Ag4SeF2 (P21/m)

Ag4SeF2 was modelled from Ag4SF2 (I4/mmm) by replacing S by Se, then relaxing it anew from a structure of space group P21/m.

Method
The geometry is from r2SCAN (VASP, 520 eV cutoff) under symmetry constraints. Values from PBEsol (VASP) follow a separate relaxation.

Computing times, on virtual CPUs of a shared Intel Xeon server
Method | k-points | One run
r2SCAN (VASP) | 6×6×5 | not given
r2SCAN (GPAW) | 6×6×5 | 11 min on 8 CPUs
PBEsol (VASP) | 6×6×5 | not given
MS-B86bl (VASP) | 6×6×5 | not given
r2SCAN+D3(BJ) (VASP) | 6×6×5 | not given
HSE06 (VASP) | 6×6×6 | not given
One run is the wall time to compute the 14-atom cell from scratch, at fixed geometry with those k-points, plus any analysis of its bands, orbitals and charges, which differs between methods. HSE06 (VASP) takes its exact exchange from every second k-point along each axis.

A machine-learned potential finds that this structure, once disturbed, distorts and gains at least 48 meV per atom. The density of states is a broadened average over interpolated bands, and can be 20% or more from the value at the Fermi level itself.

Structure
The crystal is monoclinic (P21/m). Its primitive cell in extended XYZ format, in Å:
14
Lattice="6.1039 0 0.0482 0 5.7255 0 -2.8837 0 6.9949" pbc="T T T"
F 1.321 4.294 2.929
F 1.899 1.431 4.114
F 3.067 4.294 0.808
F 0.153 1.431 6.236
Se 3.898 4.294 5.17
Se -0.678 1.431 1.873
Ag 0.685 4.294 0.737
Ag 2.535 1.431 6.306
Ag 1.589 4.294 6.194
Ag 1.631 1.431 0.849
Ag -0.152 2.852 4.234
Ag 3.372 2.873 2.809
Ag 3.372 5.715 2.809
Ag -0.152 0.011 4.234

Properties
Property | Method and value
Formation energy (eV/atom) | r2SCAN gives −0.706, PBEsol gives −0.526
Volume per atom (Å³) | r2SCAN gives 17.52, PBEsol gives 16.92
Density of states within 0.4 eV of E_F (states/eV per atom) | r2SCAN gives 0.19, PBEsol gives 0.21

It has no band gap in r2SCAN, and the states at the Fermi level are mainly Ag d and Se p. Local-orbital vdW-DF-cx in the program SIESTA has no result, as its relaxation didn't settle in 14 steps. The machine-learned potential SevenNet-l3i5 has no result, as it relaxes the crystal to another structure.